Relaxed structures: Zn7Se5Te2

In Zn7Se5Te2, one Se atom in 15 (site 2 of 5) was replaced by P or Cl. All runs used one cell of 42 atoms, in which the atoms and the lattice relaxed.

Zn7Se5Te2 (R3m), relaxed in r2SCAN+D3(BJ)-ATM:
{"group": "R3m", "cell": {"a": 4.083, "c": 69.961}, "sites": [["Se", "3a", 0, 0, 0.1079], ["Se", "3a", 0, 0, 0.2516], ["Se", "3a", 0, 0, 0.6767], ["Se", "3a", 0, 0, 0.8205], ["Se", "3a", 0, 0, 0.9642], ["Te", "3a", 0, 0, 0.3927], ["Te", "3a", 0, 0, 0.5364], ["Zn", "3a", 0, 0, 0.1429], ["Zn", "3a", 0, 0, 0.2866], ["Zn", "3a", 0, 0, 0.4302], ["Zn", "3a", 0, 0, 0.574], ["Zn", "3a", 0, 0, 0.7115], ["Zn", "3a", 0, 0, 0.8552], ["Zn", "3a", 0, 0, 0.9992]]}

P substituting for Se (site 2 of 5) in Zn7Se5Te2 (R3m), 1 in 15, relaxed in r2SCAN:
42
Lattice="6.1133 3.5295 -0.0003 6.1136 -3.5301 -0.0001 -2.0371 -1.1761 -23.5283" pbc="T T T"
Zn 2.038 -1.177 -23.463
Zn 6.114 -1.177 -23.463
Zn 4.076 2.353 -23.459
Se 2.039 -1.176 -21.003
Se 6.114 -1.176 -21.004
Se 4.076 2.353 -21.001
Zn 0.001 0.001 -20.224
Zn 4.076 0 -20.224
Zn 8.151 0 -20.224
Se 0.001 0.001 -17.766
Se 4.076 0 -17.765
Se 8.152 0 -17.766
Zn 4.077 -2.353 -16.979
Zn 2.038 1.177 -16.979
Zn 6.114 1.177 -16.979
Te 4.078 -2.354 -14.339
Te 2.037 1.176 -14.339
Te 6.114 1.179 -14.339
Zn 2.041 -1.177 -13.253
Zn 6.114 -1.174 -13.253
Zn 4.074 2.352 -13.253
Se 2.035 -1.175 -10.851
Se 6.114 -1.18 -10.851
Se 4.079 2.355 -10.851
Zn 4.076 0 -10.051
Zn 8.152 0 -10.051
Zn 0.001 0 -9.926
P 0 0 -7.627
Se 4.075 0 -7.604
Se 8.151 -0.001 -7.604
Zn 4.191 -2.42 -6.985
Zn 1.923 1.11 -6.985
Zn 6.113 1.309 -6.985
Te 4.068 -2.349 -4.237
Te 2.045 1.18 -4.237
Te 6.113 1.168 -4.237
Zn 2.028 -1.171 -3.153
Zn 6.114 -1.188 -3.153
Zn 4.086 2.359 -3.154
Se 2.036 -1.176 -0.71
Se 6.113 -1.178 -0.71
Se 4.076 2.353 -0.711

P substituting for Se (site 2 of 5) in Zn7Se5Te2 (R3m), 1 in 15, relaxed in PBEsol (doubtful: it relaxed to a cell whose proportions differ from the given one's by over 8%):
42
Lattice="6.0726 3.506 -0.0004 6.0729 -3.5066 -0.0002 -2.0232 -1.1681 -23.378" pbc="T T T"
Zn 2.025 -1.169 -23.317
Zn 6.073 -1.169 -23.318
Zn 4.049 2.337 -23.313
Se 2.025 -1.169 -20.871
Se 6.074 -1.168 -20.871
Se 4.049 2.338 -20.868
Zn 0.001 0.001 -20.096
Zn 4.049 0 -20.095
Zn 8.097 0 -20.096
Se 0.001 0.001 -17.652
Se 4.05 0 -17.65
Se 8.098 0 -17.651
Zn 4.05 -2.337 -16.87
Zn 2.025 1.169 -16.869
Zn 6.074 1.17 -16.87
Te 4.052 -2.339 -14.249
Te 2.023 1.168 -14.249
Te 6.073 1.171 -14.249
Zn 2.028 -1.17 -13.165
Zn 6.074 -1.165 -13.166
Zn 4.047 2.336 -13.165
Se 2.02 -1.166 -10.775
Se 6.073 -1.175 -10.775
Se 4.054 2.341 -10.775
Zn 4.049 0 -9.983
Zn 8.098 0 -9.983
Zn 0.001 0.001 -9.863
P 0 0 -7.572
Se 4.049 0 -7.548
Se 8.097 0 -7.548
Zn 4.159 -2.401 -6.933
Zn 1.915 1.105 -6.934
Zn 6.073 1.296 -6.933
Te 4.04 -2.333 -4.222
Te 2.032 1.173 -4.222
Te 6.072 1.159 -4.222
Zn 2.014 -1.162 -3.137
Zn 6.074 -1.181 -3.137
Zn 4.06 2.344 -3.137
Se 2.022 -1.169 -0.71
Se 6.072 -1.171 -0.71
Se 4.049 2.337 -0.71

P substituting for Se (site 2 of 5) in Zn7Se5Te2 (R3m), 1 in 15, relaxed in r2SCAN+D3(BJ)-ATM:
42
Lattice="6.0869 3.5143 -0.0001 6.0868 -3.5141 -0.0001 -2.0287 -1.1713 -23.4281" pbc="T T T"
Zn 2.029 -1.171 -23.365
Zn 6.087 -1.171 -23.365
Zn 4.058 2.343 -23.361
Se 2.029 -1.171 -20.915
Se 6.087 -1.171 -20.915
Se 4.058 2.343 -20.912
Zn 0.001 0.001 -20.14
Zn 4.058 0 -20.139
Zn 8.116 0.001 -20.139
Se 0.001 0 -17.691
Se 4.058 0 -17.69
Se 8.116 0 -17.69
Zn 4.059 -2.343 -16.907
Zn 2.029 1.172 -16.907
Zn 6.087 1.172 -16.907
Te 4.06 -2.344 -14.28
Te 2.028 1.171 -14.28
Te 6.087 1.174 -14.28
Zn 2.031 -1.172 -13.194
Zn 6.087 -1.169 -13.194
Zn 4.056 2.342 -13.194
Se 2.025 -1.169 -10.801
Se 6.087 -1.176 -10.802
Se 4.062 2.345 -10.801
Zn 4.058 0 -10.005
Zn 8.116 0 -10.005
Zn 0 0 -9.883
P 0 0 -7.591
Se 4.058 0 -7.568
Se 8.116 0 -7.568
Zn 4.17 -2.408 -6.952
Zn 1.916 1.106 -6.952
Zn 6.087 1.302 -6.952
Te 4.05 -2.338 -4.224
Te 2.037 1.176 -4.224
Te 6.087 1.162 -4.224
Zn 2.018 -1.165 -3.14
Zn 6.087 -1.183 -3.14
Zn 4.068 2.349 -3.141
Se 2.028 -1.171 -0.708
Se 6.087 -1.173 -0.708
Se 4.059 2.343 -0.708

Cl substituting for Se (site 2 of 5) in Zn7Se5Te2 (R3m), 1 in 15, relaxed in r2SCAN:
42
Lattice="6.1871 3.5721 0.0002 6.1859 -3.57 0.0001 -2.0629 -1.191 -23.4298" pbc="T T T"
Zn 2.062 -1.19 -23.355
Zn 6.186 -1.189 -23.355
Zn 4.124 2.381 -23.36
Se 2.062 -1.19 -20.899
Se 6.186 -1.189 -20.899
Se 4.125 2.381 -20.902
Zn -0.001 -0.001 -20.142
Zn 4.124 0.001 -20.143
Zn 8.249 0.001 -20.143
Se 0 0 -17.679
Se 4.124 0.001 -17.68
Se 8.249 0.001 -17.68
Zn 4.123 -2.38 -16.931
Zn 2.062 1.191 -16.93
Zn 6.186 1.191 -16.93
Te 4.123 -2.379 -14.272
Te 2.063 1.191 -14.272
Te 6.187 1.19 -14.272
Zn 2.06 -1.189 -13.279
Zn 6.186 -1.191 -13.279
Zn 4.126 2.382 -13.279
Se 2.062 -1.191 -10.813
Se 6.186 -1.189 -10.813
Se 4.123 2.381 -10.813
Zn -0.001 -0.001 -10.199
Zn 4.124 0 -10.086
Zn 8.248 0.001 -10.086
Cl -0.009 -0.005 -7.631
Se 4.124 -0.001 -7.613
Se 8.247 0.002 -7.613
Zn 4.016 -2.32 -6.776
Zn 6.185 1.068 -6.776
Zn 2.179 1.258 -6.772
Te 4.141 -2.389 -4.153
Te 2.046 1.181 -4.152
Te 6.187 1.211 -4.153
Zn 2.079 -1.2 -3.129
Zn 6.186 -1.17 -3.129
Zn 4.109 2.372 -3.128
Se 2.064 -1.191 -0.693
Se 6.187 -1.187 -0.693
Se 4.124 2.381 -0.693

Cl substituting for Se (site 2 of 5) in Zn7Se5Te2 (R3m), 1 in 15, relaxed in PBEsol (doubtful: it relaxed to a cell whose proportions differ from the given one's by over 8%):
42
Lattice="6.1452 3.5479 -0.0003 6.1448 -3.5473 -0.0001 -2.0476 -1.1822 -23.2774" pbc="T T T"
Zn 2.049 -1.182 -23.207
Zn 6.146 -1.182 -23.207
Zn 4.098 2.366 -23.213
Se 2.049 -1.182 -20.763
Se 6.146 -1.182 -20.764
Se 4.098 2.366 -20.768
Zn 0 0 -20.013
Zn 4.098 0.002 -20.014
Zn 8.195 0.001 -20.014
Se 0.001 0 -17.562
Se 4.097 0.001 -17.564
Se 8.194 0.001 -17.564
Zn 4.097 -2.364 -16.82
Zn 2.049 1.183 -16.82
Zn 6.146 1.183 -16.82
Te 4.094 -2.364 -14.181
Te 2.05 1.184 -14.181
Te 6.145 1.181 -14.181
Zn 2.045 -1.181 -13.19
Zn 6.144 -1.185 -13.19
Zn 4.099 2.366 -13.19
Se 2.05 -1.184 -10.74
Se 6.144 -1.18 -10.74
Se 4.094 2.364 -10.74
Zn 0 0 -10.13
Zn 4.096 0 -10.024
Zn 8.193 0 -10.024
Cl 0.005 0.003 -7.566
Se 4.097 0.001 -7.564
Se 8.194 0 -7.564
Zn 3.995 -2.306 -6.731
Zn 6.146 1.066 -6.731
Zn 2.143 1.237 -6.733
Te 4.116 -2.375 -4.128
Te 2.031 1.173 -4.129
Te 6.146 1.204 -4.129
Zn 2.067 -1.192 -3.109
Zn 6.146 -1.161 -3.109
Zn 4.08 2.355 -3.109
Se 2.051 -1.183 -0.688
Se 6.146 -1.179 -0.689
Se 4.095 2.364 -0.689

Cl substituting for Se (site 2 of 5) in Zn7Se5Te2 (R3m), 1 in 15, relaxed in r2SCAN+D3(BJ)-ATM:
42
Lattice="6.1609 3.557 0 6.1602 -3.5558 0 -2.0536 -1.1857 -23.3206" pbc="T T T"
Zn 4.108 2.372 -23.254
Zn 2.054 -1.185 -23.249
Zn 6.161 -1.185 -23.249
Se 2.054 -1.185 -20.801
Se 6.161 -1.185 -20.801
Se 4.108 2.372 -20.805
Zn 4.107 0.001 -20.051
Zn 8.215 0.001 -20.051
Zn 0 0 -20.05
Se 0 0 -17.595
Se 4.107 0.001 -17.597
Se 8.214 0.001 -17.597
Zn 4.106 -2.37 -16.852
Zn 2.054 1.186 -16.852
Zn 6.161 1.186 -16.852
Te 4.105 -2.37 -14.205
Te 2.055 1.186 -14.205
Te 6.161 1.184 -14.205
Zn 2.051 -1.185 -13.213
Zn 6.16 -1.187 -13.213
Zn 4.109 2.372 -13.213
Se 2.054 -1.186 -10.757
Se 6.16 -1.184 -10.757
Se 4.106 2.371 -10.757
Zn -0.001 0 -10.147
Zn 4.106 0 -10.04
Zn 8.214 0 -10.04
Cl -0.003 -0.002 -7.592
Se 4.107 0 -7.577
Se 8.214 0.001 -7.577
Zn 4.007 -2.313 -6.749
Zn 6.16 1.071 -6.749
Zn 2.156 1.245 -6.748
Te 4.125 -2.38 -4.138
Te 2.037 1.176 -4.137
Te 6.161 1.206 -4.138
Zn 2.071 -1.195 -3.115
Zn 6.161 -1.165 -3.115
Zn 4.091 2.362 -3.115
Se 2.056 -1.186 -0.689
Se 6.161 -1.182 -0.689
Se 4.106 2.371 -0.689
